Relaxed structures: Sr4GaBi

In Sr4GaBi, one Bi atom in 4 was replaced by Ge, In or Pb. All runs used one cell of 24 atoms, in which the atoms and the lattice relaxed.

Sr4GaBi (C2/c), relaxed in r2SCAN:
{"group": "C2/c", "cell": {"a": 10.437, "b": 14.96, "c": 7.314, "beta": 122.0}, "sites": [["Bi", "4e", 0, 0.3636, 0.25], ["Ga", "4e", 0, 0.0012, 0.75], ["Sr", "8f", 0.1178, 0.1746, 0.5904], ["Sr", "8f", 0.2072, 0.4404, 0.7789]]}

Sr4GaBi (C2/c), relaxed in PBEsol:
{"group": "C2/c", "cell": {"a": 10.231, "b": 14.786, "c": 7.083, "beta": 120.42}, "sites": [["Bi", "4e", 0, 0.3648, 0.25], ["Ga", "4e", 0, 0.0004, 0.25], ["Sr", "8f", 0.1179, 0.1746, 0.5872], ["Sr", "8f", 0.2065, 0.4378, 0.7882]]}

Sr4GaBi (C2/c), relaxed in HISS:
{"group": "C2/c", "cell": {"a": 10.492, "b": 15.089, "c": 7.297, "beta": 121.98}, "sites": [["Bi", "4e", 0, 0.3637, 0.25], ["Ga", "4e", 0, 0.0016, 0.75], ["Sr", "8f", 0.1186, 0.1749, 0.5904], ["Sr", "8f", 0.2066, 0.4409, 0.7765]]}

Sr4GaBi (C2/c), relaxed in HSE06:
{"group": "C2/c", "cell": {"a": 10.48, "b": 15.089, "c": 7.28, "beta": 121.72}, "sites": [["Bi", "4e", 0, 0.3637, 0.25], ["Ga", "4e", 0, 0.0013, 0.75], ["Sr", "8f", 0.1185, 0.1749, 0.5901], ["Sr", "8f", 0.2064, 0.4402, 0.7784]]}

Ge substituting for Bi in Sr4GaBi (C2/c), 1 in 4, relaxed in r2SCAN:
24
Lattice="1.3301 -7.4498 6.1457 1.3301 7.4498 6.1457 -10.4125 0 0.0369" pbc="T T T"
Sr -8.173 -0.839 1.466
Ga -0.969 0.057 1.541
Sr -4.178 -0.839 1.653
Sr -2.999 2.566 2.428
Sr -1.12 -2.585 3.616
Sr 0.177 0.906 4.45
Bi -2.77 5.38 4.52
Ga -2.963 -0.049 4.619
Bi -8.251 -2.07 4.744
Sr -6.116 0.865 4.689
Sr 0.512 4.865 5.612
Sr -4.778 -2.686 5.686
Sr -3.049 2.637 6.684
Sr -8.022 -4.884 6.837
Sr -1.698 -0.832 7.509
Ge -4.845 -5.444 7.705
Ga -4.845 0.043 7.705
Bi 0.361 2.071 7.687
Sr -7.993 -0.832 7.901
Sr -6.642 2.637 8.727
Sr -4.913 -2.686 9.724
Sr -3.574 0.865 10.721
Ga -6.727 -0.049 10.791
Sr 0.545 0.906 10.924

Ge substituting for Bi in Sr4GaBi (C2/c), 1 in 4, relaxed in PBEsol:
24
Lattice="1.3852 -7.3619 6.0754 1.3852 7.3619 6.0754 -10.2231 0 -0.0981" pbc="T T T"
Sr -7.978 -0.851 1.303
Ga -0.932 0.031 1.507
Sr -4.108 -0.851 1.612
Sr -2.912 2.541 2.363
Sr -1.056 -2.558 3.534
Sr 0.25 0.93 4.346
Bi -2.639 5.328 4.413
Ga -2.866 -0.021 4.514
Bi -8.062 -2.034 4.577
Sr -5.994 0.887 4.592
Sr -4.635 -2.651 5.55
Sr 0.578 4.804 5.554
Sr -2.891 2.603 6.536
Sr -7.789 -4.821 6.628
Sr -1.526 -0.872 7.323
Ge -4.658 -5.384 7.533
Ga -4.658 0.015 7.533
Bi 0.454 2.025 7.582
Sr -7.79 -0.872 7.743
Sr -6.425 2.603 8.529
Sr -4.681 -2.651 9.516
Sr -3.322 0.887 10.474
Ga -6.449 -0.021 10.552
Sr 0.657 0.93 10.818

Ge substituting for Bi in Sr4GaBi (C2/c), 1 in 4, relaxed in HISS:
24
Lattice="1.3577 -7.5101 6.1455 1.3577 7.5101 6.1455 -10.4664 0 0.0017" pbc="T T T"
Sr -8.213 -0.856 1.469
Ga -0.969 0.063 1.537
Sr -4.191 -0.856 1.606
Sr -3.022 2.57 2.418
Sr -1.121 -2.608 3.6
Sr 0.184 0.9 4.464
Bi -2.714 5.414 4.463
Ga -2.975 -0.06 4.598
Sr -6.135 0.874 4.659
Bi -8.332 -2.096 4.757
Sr 0.541 4.902 5.619
Sr -4.813 -2.696 5.662
Sr -3.048 2.669 6.655
Sr -8.024 -4.94 6.802
Sr -1.687 -0.822 7.494
Ge -4.844 -5.465 7.683
Ga -4.844 0.052 7.683
Bi 0.389 2.093 7.682
Sr -8.001 -0.822 7.872
Sr -6.641 2.669 8.711
Sr -4.875 -2.696 9.704
Sr -3.553 0.874 10.707
Ga -6.714 -0.06 10.768
Sr 0.594 0.9 10.901

Ge substituting for Bi in Sr4GaBi (C2/c), 1 in 4, relaxed in HSE06:
24
Lattice="1.3682 -7.5112 6.1511 1.3682 7.5112 6.1511 -10.4558 0 -0.0183" pbc="T T T"
Sr -8.196 -0.865 1.446
Ga -0.965 0.055 1.535
Sr -4.189 -0.865 1.607
Sr -3.012 2.574 2.409
Sr -1.116 -2.612 3.599
Sr 0.193 0.91 4.457
Bi -2.698 5.416 4.459
Ga -2.969 -0.054 4.594
Bi -8.32 -2.095 4.745
Sr -6.135 0.884 4.659
Sr 0.554 4.899 5.623
Sr -4.798 -2.697 5.657
Sr -3.033 2.67 6.649
Sr -8.005 -4.937 6.795
Sr -1.661 -0.836 7.482
Ge -4.825 -5.465 7.677
Ga -4.825 0.047 7.677
Bi 0.403 2.09 7.687
Sr -7.988 -0.836 7.873
Sr -6.616 2.67 8.706
Sr -4.851 -2.697 9.698
Sr -3.515 0.884 10.695
Ga -6.681 -0.054 10.761
Sr 0.614 0.91 10.916

In substituting for Bi in Sr4GaBi (C2/c), 1 in 4, relaxed in r2SCAN:
24
Lattice="1.4334 -7.5421 6.1973 1.4334 7.5421 6.1973 -10.4212 0 -0.1335" pbc="T T T"
Sr -8.174 -0.891 1.339
Ga -0.944 0.019 1.533
Sr -4.136 -0.891 1.593
Sr -2.867 2.559 2.491
Sr -1.128 -2.64 3.574
Sr 0.252 0.867 4.457
Ga -2.912 -0.052 4.596
Bi -8.329 -2.088 4.704
Sr -6.088 0.938 4.739
Sr -4.813 -2.59 5.58
Sr 0.672 4.902 5.689
Sr -8.01 -4.983 6.638
Sr -2.919 2.668 6.643
Sr -1.577 -0.9 7.441
In -4.722 -5.426 7.663
Ga -4.722 0.083 7.663
Bi 0.489 2.04 7.73
Sr -7.866 -0.9 7.885
Sr -6.524 2.668 8.684
Sr -4.63 -2.59 9.747
Bi -1.115 -2.088 10.622
Sr -3.356 0.938 10.587
Ga -6.531 -0.052 10.73
Sr 0.726 0.867 11.003

In substituting for Bi in Sr4GaBi (C2/c), 1 in 4, relaxed in PBEsol:
24
Lattice="1.4839 -7.4367 6.1301 1.4839 7.4367 6.1301 -10.2086 0 -0.2662" pbc="T T T"
Sr -7.966 -0.904 1.186
Sr -4.053 -0.904 1.546
Ga -0.905 -0.015 1.499
Sr -2.774 2.53 2.41
Sr -1.079 -2.62 3.492
Sr 0.304 0.903 4.348
Ga -2.827 -0.025 4.485
Bi -8.153 -2.043 4.563
Sr -5.976 0.964 4.654
Sr -4.679 -2.543 5.439
Sr 0.753 4.817 5.636
Sr -7.761 -4.906 6.452
Sr -2.765 2.632 6.485
Sr -1.393 -0.945 7.243
In -4.526 -5.36 7.496
Ga -4.526 0.063 7.496
Bi 0.579 1.976 7.629
Sr -7.658 -0.945 7.749
Sr -6.286 2.632 8.507
Sr -4.372 -2.543 9.553
Sr -3.075 0.964 10.339
Bi -0.898 -2.043 10.43
Ga -6.224 -0.025 10.508
Sr 0.854 0.903 10.911

In substituting for Bi in Sr4GaBi (C2/c), 1 in 4, relaxed in HISS:
24
Lattice="1.445 -7.6022 6.2013 1.445 7.6022 6.2013 -10.4907 0 -0.1371" pbc="T T T"
Sr -8.228 -0.897 1.358
Ga -0.95 0.035 1.533
Sr -4.163 -0.897 1.572
Sr -2.89 2.569 2.505
Sr -1.12 -2.651 3.576
Sr 0.261 0.855 4.482
Ga -2.917 -0.07 4.6
Bi -8.402 -2.119 4.719
Sr -6.095 0.939 4.724
Sr -4.853 -2.606 5.581
Sr 0.665 4.951 5.691
Sr -8.056 -5.033 6.626
Sr -2.933 2.691 6.651
Sr -1.592 -0.888 7.467
In -4.75 -5.453 7.666
Ga -4.75 0.091 7.666
Bi 0.495 2.078 7.735
Sr -7.909 -0.888 7.865
Sr -6.568 2.691 8.681
Sr -4.648 -2.606 9.751
Bi -1.099 -2.119 10.613
Sr -3.405 0.939 10.608
Ga -6.584 -0.07 10.732
Sr 0.729 0.855 10.987

In substituting for Bi in Sr4GaBi (C2/c), 1 in 4, relaxed in HSE06:
24
Lattice="1.458 -7.5982 6.2083 1.458 7.5982 6.2083 -10.4725 0 -0.1632" pbc="T T T"
Sr -8.204 -0.904 1.33
Ga -0.945 0.024 1.532
Sr -4.157 -0.904 1.57
Sr -2.876 2.573 2.493
Sr -1.117 -2.657 3.574
Sr 0.269 0.868 4.472
Ga -2.91 -0.061 4.592
Bi -8.385 -2.114 4.705
Sr -6.095 0.953 4.727
Sr -4.836 -2.602 5.572
Sr 0.686 4.941 5.698
Sr -8.027 -5.026 6.615
Sr -2.912 2.69 6.641
Sr -1.557 -0.906 7.449
In -4.723 -5.455 7.658
Ga -4.723 0.086 7.658
Bi 0.513 2.066 7.74
Sr -7.889 -0.906 7.868
Sr -6.534 2.69 8.676
Sr -4.61 -2.602 9.745
Bi -1.061 -2.114 10.612
Sr -3.35 0.953 10.59
Ga -6.536 -0.061 10.725
Sr 0.758 0.868 11.008

Pb substituting for Bi in Sr4GaBi (C2/c), 1 in 4, relaxed in r2SCAN:
24
Lattice="1.391 -7.5114 6.1931 1.391 7.5114 6.1931 -10.4365 0 -0.0592" pbc="T T T"
Sr -8.204 -0.883 1.354
Ga -0.957 0.015 1.541
Sr -4.147 -0.883 1.669
Sr -2.851 2.59 2.516
Sr -1.063 -2.621 3.618
Sr 0.28 0.881 4.456
Ga -2.882 -0.042 4.624
Bi -2.776 5.446 4.56
Bi -8.183 -2.065 4.656
Sr -6.058 0.901 4.762
Sr -4.762 -2.616 5.621
Sr 0.541 4.891 5.657
Sr -8.108 -4.921 6.699
Sr -2.951 2.636 6.707
Sr -1.627 -0.892 7.519
Pb -4.784 -5.41 7.704
Ga -4.784 0.058 7.704
Bi 0.434 2.047 7.734
Sr -7.941 -0.892 7.89
Sr -6.618 2.636 8.702
Sr -4.806 -2.616 9.788
Sr -3.51 0.901 10.646
Ga -6.686 -0.042 10.785
Sr 0.588 0.881 11.012

Pb substituting for Bi in Sr4GaBi (C2/c), 1 in 4, relaxed in PBEsol:
24
Lattice="1.4589 -7.4205 6.1305 1.4589 7.4205 6.1305 -10.2319 0 -0.2189" pbc="T T T"
Sr -7.992 -0.906 1.171
Ga -0.914 -0.008 1.505
Sr -4.069 -0.906 1.62
Sr -2.765 2.551 2.449
Sr -1.002 -2.596 3.53
Sr 0.356 0.905 4.351
Bi -2.598 5.396 4.424
Bi -8.003 -2.025 4.499
Ga -2.781 -0.02 4.514
Sr -5.929 0.934 4.665
Sr -4.617 -2.57 5.479
Sr 0.632 4.824 5.611
Sr -7.836 -4.869 6.473
Sr -2.781 2.606 6.544
Sr -1.435 -0.925 7.322
Pb -4.571 -5.354 7.526
Ga -4.571 0.038 7.526
Bi 0.545 1.996 7.636
Sr -7.707 -0.925 7.731
Sr -6.361 2.606 8.509
Sr -4.526 -2.57 9.574
Sr -3.214 0.934 10.388
Ga -6.361 -0.02 10.539
Sr 0.733 0.905 10.921

Pb substituting for Bi in Sr4GaBi (C2/c), 1 in 4, relaxed in HISS:
24
Lattice="1.4151 -7.5776 6.196 1.4151 7.5776 6.196 -10.4919 0 -0.0873" pbc="T T T"
Sr -8.244 -0.896 1.366
Ga -0.958 0.03 1.538
Sr -4.163 -0.896 1.623
Sr -2.883 2.591 2.511
Sr -1.071 -2.639 3.605
Sr 0.284 0.878 4.472
Bi -2.71 5.483 4.495
Ga -2.9 -0.055 4.612
Bi -8.282 -2.095 4.69
Sr -6.083 0.901 4.741
Sr -4.801 -2.638 5.608
Sr 0.571 4.938 5.667
Sr -8.11 -4.986 6.674
Sr -2.957 2.674 6.685
Sr -1.622 -0.87 7.51
Pb -4.789 -5.452 7.69
Ga -4.789 0.063 7.69
Bi 0.457 2.078 7.734
Sr -7.955 -0.87 7.871
Sr -6.62 2.674 8.696
Sr -4.776 -2.638 9.773
Sr -3.494 0.901 10.639
Ga -6.677 -0.055 10.769
Sr 0.631 0.878 10.996

Pb substituting for Bi in Sr4GaBi (C2/c), 1 in 4, relaxed in HSE06:
24
Lattice="1.4302 -7.5767 6.205 1.4302 7.5767 6.205 -10.4756 0 -0.1165" pbc="T T T"
Sr -8.22 -0.907 1.335
Ga -0.952 0.023 1.537
Sr -4.159 -0.907 1.622
Sr -2.869 2.592 2.504
Sr -1.067 -2.644 3.601
Sr 0.296 0.89 4.465
Bi -2.679 5.484 4.485
Ga -2.892 -0.049 4.607
Bi -8.27 -2.092 4.677
Sr -6.08 0.917 4.744
Sr -4.784 -2.633 5.6
Sr 0.594 4.933 5.677
Sr -8.08 -4.985 6.658
Sr -2.935 2.674 6.677
Sr -1.586 -0.887 7.494
Pb -4.76 -5.45 7.683
Ga -4.76 0.058 7.683
Bi 0.478 2.071 7.742
Sr -7.933 -0.887 7.873
Sr -6.584 2.674 8.69
Sr -4.736 -2.633 9.767
Sr -3.439 0.917 10.623
Ga -6.627 -0.049 10.76
Sr 0.66 0.89 11.019
